Relaxed structures: FeNiB2

The amount of Mn in FeNiB2 was varied, by putting it in place of one Fe atom in cells of 32 and 16 atoms. In each cell the atoms and the lattice relaxed.

Mn substituting for Fe in FeNiB2 (Pmn21), 12.5% Mn, spin-polarized, relaxed in PBE:
32
Lattice="0 5.3796 3.9701 0 -5.3812 3.9723 5.9628 0.0008 -3.9712" pbc="T T T"
Fe 5.962 0.389 -3.479
Fe 4.44 -0.39 -1.503
B 5.956 1.109 -1.511
Ni 4.475 -3.065 -0.477
B 2.979 -1.489 -0.462
B 5.958 -1.467 -0.487
Ni 4.469 2.315 -0.478
B 1.491 -1.129 0.488
B 4.476 -1.12 0.471
Fe 2.983 0.388 0.492
Fe 5.952 0.395 0.47
B 4.468 4.26 0.47
B 4.471 -3.903 1.515
Ni 2.99 -2.306 1.513
B 1.491 1.472 1.521
B 4.473 1.477 1.514
Ni 2.971 3.062 1.5
Ni 5.955 3.075 1.511
B 2.98 -4.251 2.452
Fe 1.491 -0.389 2.473
Fe 4.505 -0.391 2.468
B 2.988 1.108 2.46
Ni 1.491 -3.075 3.485
B 2.986 -1.467 3.485
Ni 1.491 2.305 3.496
B 0.002 3.891 3.508
B 1.491 -1.122 4.421
Fe 2.992 0.394 4.441
Ni 0.01 -2.319 5.472
B 1.491 1.49 5.47
Mn 1.491 -0.387 6.445
B 0.001 1.128 6.422

Mn substituting for Fe in FeNiB2 (Pmn21), 25% Mn, spin-polarized, relaxed in PBE:
16
Lattice="-2.9617 0.0055 -3.9792 2.9617 0.0055 -3.9792 0 -5.4306 0.0074" pbc="T T T"
Fe -0.01 -5.028 -7.475
Ni 0.004 -2.326 -6.442
B 0 -4.28 -5.495
Fe -1.481 -0.383 -5.485
Mn 1.481 -0.376 -5.487
Ni -1.481 -3.093 -4.451
Ni 1.481 -3.094 -4.451
B 0 -1.499 -4.447
Fe 0.01 -5.034 -3.496
B -1.481 -1.134 -3.518
B 1.481 -1.143 -3.496
B -1.481 -3.915 -2.465
B 1.481 -3.929 -2.452
Ni -0.004 -2.332 -2.463
B 0 -4.286 -1.516
B 0 -1.505 -0.468
